Relaxed structures: MgCl2

In MgCl2, every Mg atom was replaced by Ca, Sr or Cd. Each began in the structure of MgCl2, and the atoms and the lattice relaxed within its symmetry.

MgCl2 (P-3m1), relaxed in rev-vdW-DF2 (Quantum ESPRESSO):
{"group": "P-3m1", "cell": {"a": 3.642, "c": 5.828}, "sites": [["Cl", "2d", "1/3", "2/3", 0.236], ["Mg", "1a", 0, 0, 0]]}

MgCl2 (P-3m1), relaxed in LDA (GPAW):
{"group": "P-3m1", "cell": {"a": 3.56, "c": 5.641}, "sites": [["Cl", "2d", "1/3", "2/3", 0.2415], ["Mg", "1a", 0, 0, 0]]}

MgCl2 (P-3m1), relaxed in r2SCAN+D4 (VASP):
{"group": "P-3m1", "cell": {"a": 3.615, "c": 5.861}, "sites": [["Cl", "2d", "1/3", "2/3", 0.2329], ["Mg", "1a", 0, 0, 0]]}

CaCl2 (P-3m1), relaxed in r2SCAN+D3(BJ) (VASP) (doubtful: two programs disagree under rev-vdW-DF2):
{"group": "P-3m1", "cell": {"a": 4.079, "c": 5.732}, "sites": [["Ca", "1a", 0, 0, 0], ["Cl", "2d", "1/3", "2/3", 0.2449]]}

CaCl2 (P-3m1), relaxed in rev-vdW-DF2 (Quantum ESPRESSO) (doubtful: two programs disagree under rev-vdW-DF2):
{"group": "P-3m1", "cell": {"a": 4.077, "c": 5.784}, "sites": [["Ca", "1a", 0, 0, 0], ["Cl", "2d", "1/3", "2/3", 0.2437]]}

CaCl2 (P-3m1), relaxed in LDA (GPAW):
{"group": "P-3m1", "cell": {"a": 3.992, "c": 5.533}, "sites": [["Ca", "1a", 0, 0, 0], ["Cl", "2d", "1/3", "2/3", 0.2505]]}

SrCl2 (P-3m1), relaxed in r2SCAN+D3(BJ) (VASP) (doubtful: two programs disagree under rev-vdW-DF2):
{"group": "P-3m1", "cell": {"a": 4.409, "c": 5.608}, "sites": [["Cl", "2d", "1/3", "2/3", 0.2487], ["Sr", "1a", 0, 0, 0]]}

SrCl2 (P-3m1), relaxed in rev-vdW-DF2 (Quantum ESPRESSO) (doubtful: two programs disagree under rev-vdW-DF2):
{"group": "P-3m1", "cell": {"a": 4.404, "c": 5.647}, "sites": [["Cl", "2d", "1/3", "2/3", 0.2487], ["Sr", "1a", 0, 0, 0]]}

SrCl2 (P-3m1), relaxed in LDA (GPAW):
{"group": "P-3m1", "cell": {"a": 4.326, "c": 5.356}, "sites": [["Cl", "2d", "1/3", "2/3", 0.2553], ["Sr", "1a", 0, 0, 0]]}

CdCl2 (P-3m1), relaxed in r2SCAN+D3(BJ) (VASP) (doubtful: two programs disagree under rev-vdW-DF2):
{"group": "P-3m1", "cell": {"a": 3.838, "c": 5.802}, "sites": [["Cd", "1a", 0, 0, 0], ["Cl", "2d", "1/3", "2/3", 0.248]]}

CdCl2 (P-3m1), relaxed in rev-vdW-DF2 (Quantum ESPRESSO) (doubtful: two programs disagree under rev-vdW-DF2):
{"group": "P-3m1", "cell": {"a": 3.865, "c": 5.822}, "sites": [["Cd", "1a", 0, 0, 0], ["Cl", "2d", "1/3", "2/3", 0.2487]]}

CdCl2 (P-3m1), relaxed in LDA (GPAW):
{"group": "P-3m1", "cell": {"a": 3.758, "c": 5.615}, "sites": [["Cd", "1a", 0, 0, 0], ["Cl", "2d", "1/3", "2/3", 0.2524]]}

CdCl2 (P-3m1), relaxed in r2SCAN+D4 (VASP):
{"group": "P-3m1", "cell": {"a": 3.843, "c": 5.845}, "sites": [["Cd", "1a", 0, 0, 0], ["Cl", "2d", "1/3", "2/3", 0.246]]}
